Relaxed structures: KCa2InBr6

In KCa2InBr6, every Br atom was replaced by Cl or I. Each began in the structure of KCa2InBr6, and the atoms and the lattice relaxed within its symmetry.

KCa2InBr6 (R3), relaxed in LDA (VASP):
{"group": "R3", "cell": {"a": 7.659, "c": 18.816}, "sites": [["Br", "9b", 0.0113, 0.5992, 0.5464], ["Br", "9b", 0.0159, 0.4103, 0.0486], ["Ca", "3a", 0, 0, 0.2892], ["Ca", "3a", 0, 0, 0.7893], ["In", "3a", 0, 0, 0.5063], ["K", "3a", 0, 0, 0.0089]]}

KCa2InCl6 (R3), relaxed in PBEsol (our DFT code):
{"group": "R3", "cell": {"a": 7.401, "c": 18.288}, "sites": [["Ca", "3a", 0, 0, 0.2886], ["Ca", "3a", 0, 0, 0.7888], ["Cl", "9b", 0.0107, 0.5874, 0.5454], ["Cl", "9b", 0.0161, 0.4197, 0.048], ["In", "3a", 0, 0, 0.5089], ["K", "3a", 0, 0, 0.0123]]}

KCa2InCl6 (R3), relaxed in LDA (CP2K):
{"group": "R3", "cell": {"a": 7.331, "c": 17.667}, "sites": [["Ca", "3a", 0, 0, 0.2865], ["Ca", "3a", 0, 0, 0.7852], ["Cl", "9b", 0.0145, 0.5936, 0.545], ["Cl", "9b", 0.0204, 0.4149, 0.0481], ["In", "3a", 0, 0, 0.5144], ["K", "3a", 0, 0, 0.0133]]}

KCa2InI6 (R3), relaxed in PBEsol (our DFT code):
{"group": "R3", "cell": {"a": 8.315, "c": 20.995}, "sites": [["Ca", "3a", 0, 0, 0.206], ["Ca", "3a", 0, 0, 0.7085], ["I", "9b", 0.065, 0.7233, 0.7854], ["I", "9b", 0.0726, 0.3455, 0.2837], ["In", "3a", 0, 0, 0.5038], ["K", "3a", 0, 0, 0.9959]]}

KCa2InI6 (R3), relaxed in LDA (VASP):
{"group": "R3", "cell": {"a": 8.183, "c": 20.521}, "sites": [["Ca", "3a", 0, 0, 0.2917], ["Ca", "3a", 0, 0, 0.7935], ["I", "9b", 0.0086, 0.6122, 0.5481], ["I", "9b", 0.0117, 0.4013, 0.0496], ["In", "3a", 0, 0, 0.4971], ["K", "3a", 0, 0, 0.0031]]}

KCa2InCl6 (R3), held on the lattice of KCa2InBr6, relaxed in r2SCAN (our DFT code):
{"group": "R3", "cell": {"a": 7.876, "c": 19.52}, "sites": [["Ca", "3a", 0, 0, 0.288], ["Ca", "3a", 0, 0, 0.794], ["Cl", "9b", 0.0111, 0.5436, 0.5483], ["Cl", "9b", 0.0193, 0.4599, 0.0514], ["In", "3a", 0, 0, 0.4931], ["K", "3a", 0, 0, 0.0046]]}

KCa2InCl6 (R3), held on the lattice of KCa2InBr6, relaxed in PBEsol (our DFT code):
{"group": "R3", "cell": {"a": 7.777, "c": 19.361}, "sites": [["Ca", "3a", 0, 0, 0.2059], ["Ca", "3a", 0, 0, 0.7117], ["Cl", "9b", 0.1187, 0.3526, 0.282], ["Cl", "9b", 0.1234, 0.7783, 0.7849], ["In", "3a", 0, 0, 0.5071], ["K", "3a", 0, 0, 0.996]]}

KCa2InCl6 (R3), held on the lattice of KCa2InBr6, relaxed in LDA (CP2K):
{"group": "R3", "cell": {"a": 7.708, "c": 18.724}, "sites": [["Ca", "3a", 0, 0, 0.2869], ["Ca", "3a", 0, 0, 0.7904], ["Cl", "9b", 0.0146, 0.5734, 0.5476], ["Cl", "9b", 0.0225, 0.4362, 0.0509], ["In", "3a", 0, 0, 0.4992], ["K", "3a", 0, 0, 0.0068]]}
